Relaxed structures: BeZn3Te4

In BeZn3Te4, every Te atom was replaced by O, S or Se. Each began in the structure of BeZn3Te4, and the atoms and the lattice relaxed within its symmetry.

BeZn3Te4 (P-4m2), relaxed in r2SCAN+D3(BJ):
{"group": "P-4m2", "cell": {"a": 4.21, "c": 11.979}, "sites": [["Be", "1b", 0.5, 0.5, 0], ["Te", "2g", 0, 0.5, 0.3704], ["Te", "2g", 0, 0.5, 0.8894], ["Zn", "1c", 0.5, 0.5, 0.5], ["Zn", "2e", 0, 0, 0.241]]}

BeZn3O4 (P-4m2), relaxed in PBEsol:
{"group": "P-4m2", "cell": {"a": 3.034, "c": 9.014}, "sites": [["Be", "1b", 0.5, 0.5, 0], ["O", "2g", 0, 0.5, 0.3636], ["O", "2g", 0, 0.5, 0.9098], ["Zn", "1c", 0.5, 0.5, 0.5], ["Zn", "2e", 0, 0, 0.227]]}

BeZn3O4 (P-4m2), relaxed in r2SCAN+D3(BJ):
{"group": "P-4m2", "cell": {"a": 3.021, "c": 9.015}, "sites": [["Be", "1b", 0.5, 0.5, 0], ["O", "2g", 0, 0.5, 0.3636], ["O", "2g", 0, 0.5, 0.9098], ["Zn", "1c", 0.5, 0.5, 0.5], ["Zn", "2e", 0, 0, 0.227]]}

BeZn3S4 (P-4m2), relaxed in r2SCAN+D3(BJ):
{"group": "P-4m2", "cell": {"a": 3.686, "c": 10.563}, "sites": [["Be", "1b", 0.5, 0.5, 0], ["S", "2g", 0, 0.5, 0.3689], ["S", "2g", 0, 0.5, 0.8941], ["Zn", "1c", 0.5, 0.5, 0.5], ["Zn", "2e", 0, 0, 0.2378]]}

BeZn3Se4 (P-4m2), relaxed in r2SCAN:
{"group": "P-4m2", "cell": {"a": 3.906, "c": 11.165}, "sites": [["Be", "1b", 0.5, 0.5, 0], ["Se", "2g", 0, 0.5, 0.3695], ["Se", "2g", 0, 0.5, 0.8924], ["Zn", "1c", 0.5, 0.5, 0.5], ["Zn", "2e", 0, 0, 0.239]]}

BeZn3Se4 (P-4m2), relaxed in PBEsol:
{"group": "P-4m2", "cell": {"a": 3.883, "c": 11.095}, "sites": [["Be", "1b", 0.5, 0.5, 0], ["Se", "2g", 0, 0.5, 0.3693], ["Se", "2g", 0, 0.5, 0.893], ["Zn", "1c", 0.5, 0.5, 0.5], ["Zn", "2e", 0, 0, 0.2387]]}

BeZn3Se4 (P-4m2), relaxed in r2SCAN+D3(BJ):
{"group": "P-4m2", "cell": {"a": 3.883, "c": 11.107}, "sites": [["Be", "1b", 0.5, 0.5, 0], ["Se", "2g", 0, 0.5, 0.3694], ["Se", "2g", 0, 0.5, 0.8926], ["Zn", "1c", 0.5, 0.5, 0.5], ["Zn", "2e", 0, 0, 0.2389]]}
